Relaxed structures: BaSrF4

Films of BaSrF4 with (11-20) faces were cut to different thicknesses. Each has the bulk's composition, and bare surfaces. Indices refer to the conventional cell of the ordered crystal (R-3m). On the cubic axes of the simpler crystal in which Sr and Ba aren't told apart, (11-20) is of the type {110}. The in-plane lattice was held at the bulk's, and all atoms relaxed.

The (11-20) surface of BaSrF4 (R-3m), 4.3 Å film, relaxed in PBE (VASP):
12
Lattice="7.4331 -0.0016 0 -2.4903 7.026 0 0 0 15.1485" pbc="T T F"
F 6.197 1.065 6.412
F -1.254 5.959 6.412
Ba 3.717 -0.001 6.579
F 3.881 2.673 6.628
F 1.062 4.351 6.628
Sr -1.245 3.513 6.961
Sr 0 0 8.187
F 2.307 0.838 8.52
F 2.636 6.186 8.52
Ba 2.471 3.512 8.569
F -0.009 2.446 8.737
F 4.952 4.578 8.737

The (11-20) surface of BaSrF4 (R-3m), 6.4 Å film, relaxed in PBE (VASP):
18
Lattice="7.4331 -0.0016 0 -2.4903 7.026 0 0 0 17.2971" pbc="T T F"
Ba 3.717 -0.001 6.522
F 3.878 2.648 6.482
F 1.065 4.376 6.482
F 6.191 1 6.624
F -1.249 6.024 6.624
Sr -1.245 3.513 6.715
Sr 0 0 8.649
F 2.436 0.832 8.649
F -0.06 2.624 8.649
Ba 2.471 3.512 8.649
F 5.003 4.401 8.649
F 2.507 6.192 8.649
Sr -1.245 3.513 10.583
F 6.191 1 10.674
F -1.249 6.024 10.674
Ba 3.717 -0.001 10.775
F 3.878 2.648 10.815
F 1.065 4.376 10.815

The (11-20) surface of BaSrF4 (R-3m), 8.6 Å film, relaxed in PBE (VASP):
24
Lattice="7.4331 -0.0016 0 -2.4903 7.026 0 0 0 19.4456" pbc="T T F"
Ba 3.717 -0.001 6.522
F 3.893 2.658 6.469
F 1.05 4.366 6.469
F 6.206 1.02 6.607
F -1.263 6.004 6.607
Sr -1.245 3.513 6.828
Sr 0 0 8.533
Ba 2.471 3.512 8.54
F 2.418 0.842 8.598
F 2.525 6.182 8.598
F -0.06 2.623 8.754
F 5.003 4.402 8.754
F 6.248 0.889 10.691
F -1.305 6.136 10.691
F 3.77 2.669 10.847
F 1.173 4.355 10.847
Ba 3.717 -0.001 10.905
Sr -1.245 3.513 10.913
Sr 0 0 12.618
F -0.018 2.491 12.839
F 4.961 4.533 12.839
Ba 2.471 3.512 12.924
F 2.295 0.853 12.976
F 2.648 6.171 12.976
